Tetragonal Rb2NaTeH from first principles

Rb2NaTeH was derived from Rb2KTeH (P4/mmm) by replacing K by Na.

The geometry is from HSE06 (VASP, 520 eV cutoff) under symmetry constraints. Single-point runs followed with SCAN (GPAW). Values from r2SCAN (VASP) and the machine-learned potential PET-OMat-S follow a separate relaxation.

Computing times, on virtual CPUs of a shared Intel Xeon server
Method | k-points | One run
HSE06 (VASP) | 5×5×5 | not given
r2SCAN (VASP) | 5×5×5 | not given
SCAN (GPAW) | 5×5×5 | 49 s on 2 CPUs
mTASK (VASP) | 5×5×5 | not given
HSE12s (VASP) | 3×3×3 | not given
PET-OMat-S | n/a | under 1 s on 1 CPU
One run is the wall time to compute the 5-atom cell from scratch, at fixed geometry with those k-points, plus any analysis of its bands, orbitals and charges, which differs between methods. Semilocal runs correct the energies, forces and stresses of HSE06 (VASP) for a coarse k-mesh, and a single run's time leaves them out.

A machine-learned potential finds that this structure, once disturbed, distorts and gains at least 41 meV per atom. Spin-orbit coupling is left out of the properties listed below, though the crystal holds Te.

The crystal is tetragonal (P4/mmm). Its primitive cell in POSCAR format:
Rb2NaTeH
1.0
5.5818 0 0
0 5.5818 0
0 0 5.0856
H Na Rb Te
1 1 2 1
Direct
0 0 0.5
0 0 0
0 0.5 0.5
0.5 0 0.5
0.5 0.5 0

Rb has 2 H at 2.79 and 4 Te at 3.78 Å.

Property | Method and value
Band gap (eV) | HSE06 gives 1.86, r2SCAN gives 1.58, SCAN gives 1.51
Formation energy (eV/atom) | HSE06 gives −0.662, r2SCAN gives −0.755, PET-OMat-S gives −0.597
Volume per atom (Å³) | HSE06 gives 31.69, r2SCAN gives 31.51, PET-OMat-S gives 32.17
Bulk modulus (GPa) | PET-OMat-S gives 15
Harmonic-mean electron mass (m_e) | r2SCAN gives 0.429
Harmonic-mean hole mass (m_e) | r2SCAN gives 0.73

In HSE06 the gap is indirect; the valence edge is mainly Te p. mTASK in the program VASP disagrees on the band gap, giving 4.20 eV. Local-orbital LDA in the program SIESTA disagrees on the band gap, giving 0.85 eV.

At 0 K, PBEsol in the program Quantum ESPRESSO finds it unstable, with imaginary vibration at the zone centre (down to 49i cm⁻¹).